Relaxed structures: Sr2TiBiSe6

In Sr2TiBiSe6, every Sr atom was replaced by Ca, Ba or Pb. Each began in the structure of Sr2TiBiSe6, and the atoms and the lattice relaxed within its symmetry.

Ca2TiBiSe6 (R-3), unstable to distortion according to a learned potential, relaxed in PBEsol (GPAW):
{"group": "R-3", "cell": {"a": 7.248, "c": 17.43}, "sites": [["Bi", "3a", 0, 0, 0], ["Ca", "6c", 0, 0, 0.3016], ["Se", "18f", 0.0263, 0.3064, 0.5792], ["Ti", "3b", 0, 0, 0.5]]}

Ba2TiBiSe6 (R-3), unstable to distortion according to a learned potential, relaxed in PBEsol (GPAW):
{"group": "R-3", "cell": {"a": 7.667, "c": 16.581}, "sites": [["Ba", "6c", 0, 0, 0.2521], ["Bi", "3a", 0, 0, 0], ["Se", "18f", 0.0287, 0.4316, 0.2502], ["Ti", "3b", 0, 0, 0.5]]}

Pb2TiBiSe6 (R-3), relaxed in PBEsol (GPAW):
{"group": "R-3", "cell": {"a": 7.213, "c": 18.396}, "sites": [["Bi", "3a", 0, 0, 0], ["Pb", "6c", 0, 0, 0.3053], ["Se", "18f", 0.0278, 0.6312, 0.2452], ["Ti", "3b", 0, 0, 0.5]]}

Ba2TiBiSe6 (R-3), held on the lattice of Sr2TiBiSe6, relaxed in r2SCAN (VASP):
{"group": "R-3", "cell": {"a": 7.578, "c": 17.089}, "sites": [["Ba", "6c", 0, 0, 0.2524], ["Bi", "3a", 0, 0, 0], ["Se", "18f", 0.0243, 0.4342, 0.2484], ["Ti", "3b", 0, 0, 0.5]]}

Ba2TiBiSe6 (R-3), held on the lattice of Sr2TiBiSe6, relaxed in PBEsol (GPAW):
{"group": "R-3", "cell": {"a": 7.572, "c": 16.446}, "sites": [["Ba", "6c", 0, 0, 0.2499], ["Bi", "3a", 0, 0, 0], ["Se", "18f", 0.0283, 0.4312, 0.2505], ["Ti", "3b", 0, 0, 0.5]]}
